Relaxed structures: Nb3As2P

Films of Nb3As2P with (010) faces were cut to different thicknesses. Each has the bulk's composition, and bare surfaces. Indices refer to the conventional cell of the ordered crystal (Imm2). On the tetragonal axes of the simpler crystal in which P and As aren't told apart, (010) is of the type {100}. The in-plane lattice was held at the bulk's, and all atoms relaxed.

Nb3As2P (Imm2), relaxed in PBEsol:
{"group": "Imm2", "cell": {"a": 3.411, "b": 10.163, "c": 11.499}, "sites": [["As", "2a", 0, 0, 0.083], ["As", "2b", 0, 0.5, 0.33], ["As", "4d", 0, 0.3336, 0.0824], ["Nb", "2a", 0, 0, 0.4967], ["Nb", "2b", 0, 0.5, 0.7554], ["Nb", "4d", 0, 0.1738, 0.7527], ["Nb", "4d", 0, 0.3314, 0.4979], ["P", "4d", 0, 0.1652, 0.3335]]}

The (010) surface of Nb3As2P (Imm2), 5.1 Å film, relaxed in r2SCAN:
12
Lattice="11.6667 0 0 0 3.4278 0 0 0 16.5336" pbc="T T F"
As 4.735 1.714 6.42
Nb 2.74 0 6.499
Nb 0.374 1.714 6.602
P 7.645 0 6.737
Nb 5.708 0 8.267
As 10.837 0 8.267
As 2.176 1.714 8.267
Nb 8.648 1.714 8.267
P 7.645 0 9.796
Nb 0.374 1.714 9.931
Nb 2.74 0 10.035
As 4.735 1.714 10.114

The (010) surface of Nb3As2P (Imm2), 5.1 Å film, relaxed in PBEsol:
12
Lattice="11.4994 0 0 0 3.4106 0 0 0 16.5336" pbc="T T F"
As 4.686 1.705 6.434
Nb 2.711 0 6.518
Nb 0.33 1.705 6.622
P 7.545 0 6.739
Nb 5.626 0 8.267
As 10.673 0 8.267
As 2.147 1.705 8.267
Nb 8.531 1.705 8.267
P 7.545 0 9.795
Nb 0.33 1.705 9.911
Nb 2.711 0 10.015
As 4.686 1.705 10.1

The (010) surface of Nb3As2P (Imm2), 10.2 Å film, relaxed in r2SCAN:
24
Lattice="11.6667 0 0 0 3.4278 0 0 0 21.6158" pbc="T T F"
As 4.689 1.714 6.419
Nb 2.719 0 6.607
P 7.724 0 6.607
Nb 0.414 1.714 6.603
Nb 5.833 0 8.103
As 10.754 0 8.129
Nb 8.642 1.714 8.184
As 2.057 1.714 8.42
P 7.706 0 9.877
As 4.9 1.714 9.937
Nb 0.008 1.714 9.974
Nb 2.912 0 10.166
Nb 8.745 1.714 11.45
Nb 5.841 0 11.642
As 10.733 0 11.679
P 1.872 1.714 11.738
As 7.89 0 13.196
Nb 2.809 0 13.432
Nb 0 1.714 13.513
As 4.92 1.714 13.486
Nb 6.247 0 15.013
P 1.891 1.714 15.008
Nb 8.552 1.714 15.009
As 10.523 0 15.196

The (010) surface of Nb3As2P (Imm2), 10.2 Å film, relaxed in PBEsol:
24
Lattice="11.4994 0 0 0 3.4106 0 0 0 21.6158" pbc="T T F"
As 4.63 1.705 6.462
Nb 2.683 0 6.631
P 7.618 0 6.624
Nb 0.343 1.705 6.641
Nb 5.741 0 8.135
As 10.604 0 8.183
Nb 8.533 1.705 8.204
As 2.032 1.705 8.416
P 7.613 0 9.876
As 4.838 1.705 9.937
Nb 0.017 1.705 9.989
Nb 2.869 0 10.156
Nb 8.618 1.705 11.46
Nb 5.767 0 11.626
As 10.588 0 11.679
P 1.863 1.705 11.74
As 7.781 0 13.2
Nb 2.783 0 13.412
As 4.855 1.705 13.433
Nb 11.491 1.705 13.481
Nb 6.093 0 14.975
P 1.868 1.705 14.991
Nb 8.432 1.705 14.984
As 10.379 0 15.154

The (010) surface of Nb3As2P (Imm2), 15.2 Å film, relaxed in r2SCAN:
36
Lattice="11.6667 0 0 0 3.4278 0 0 0 26.6979" pbc="T T F"
As 4.714 1.714 6.397
Nb 2.748 0 6.579
P 7.758 0 6.628
Nb 0.425 1.714 6.558
Nb 5.854 0 8.101
As 10.765 0 8.106
Nb 8.662 1.714 8.223
As 2.056 1.714 8.383
P 7.721 0 9.908
Nb 0.008 1.714 9.939
As 4.908 1.714 9.906
Nb 2.929 0 10.106
Nb 5.841 0 11.622
As 10.669 0 11.623
Nb 8.687 1.714 11.552
P 1.897 1.714 11.68
Nb 2.836 0 13.349
As 7.79 0 13.349
As 4.834 1.714 13.349
Nb 11.661 1.714 13.349
P 1.897 1.714 15.018
Nb 5.841 0 15.076
As 10.669 0 15.075
Nb 8.687 1.714 15.146
Nb 2.929 0 16.592
P 7.721 0 16.79
Nb 0.008 1.714 16.759
As 4.908 1.714 16.792
As 2.056 1.714 18.315
Nb 8.662 1.714 18.475
Nb 5.854 0 18.597
As 10.765 0 18.592
Nb 2.748 0 20.119
P 7.758 0 20.07
Nb 0.425 1.714 20.14
As 4.714 1.714 20.301

The (010) surface of Nb3As2P (Imm2), 15.2 Å film, relaxed in PBEsol:
36
Lattice="11.4994 0 0 0 3.4106 0 0 0 26.6979" pbc="T T F"
As 4.654 1.705 6.456
Nb 2.709 0 6.62
Nb 0.355 1.705 6.605
P 7.648 0 6.661
Nb 5.759 0 8.15
As 10.613 0 8.163
Nb 8.547 1.705 8.257
As 2.026 1.705 8.396
P 7.621 0 9.921
As 4.843 1.705 9.931
Nb 0.009 1.705 9.966
Nb 2.883 0 10.112
Nb 5.76 0 11.633
As 10.526 0 11.638
Nb 8.564 1.705 11.561
P 1.882 1.705 11.69
Nb 2.798 0 13.349
As 7.693 0 13.349
As 4.774 1.705 13.349
Nb 11.497 1.705 13.349
P 1.882 1.705 15.008
Nb 5.76 0 15.065
As 10.526 0 15.06
Nb 8.564 1.705 15.137
Nb 2.883 0 16.586
Nb 0.009 1.705 16.732
P 7.621 0 16.777
As 4.843 1.705 16.767
As 2.026 1.705 18.302
Nb 8.547 1.705 18.441
Nb 5.759 0 18.548
As 10.613 0 18.535
P 7.648 0 20.037
Nb 2.709 0 20.078
Nb 0.355 1.705 20.093
As 4.654 1.705 20.242
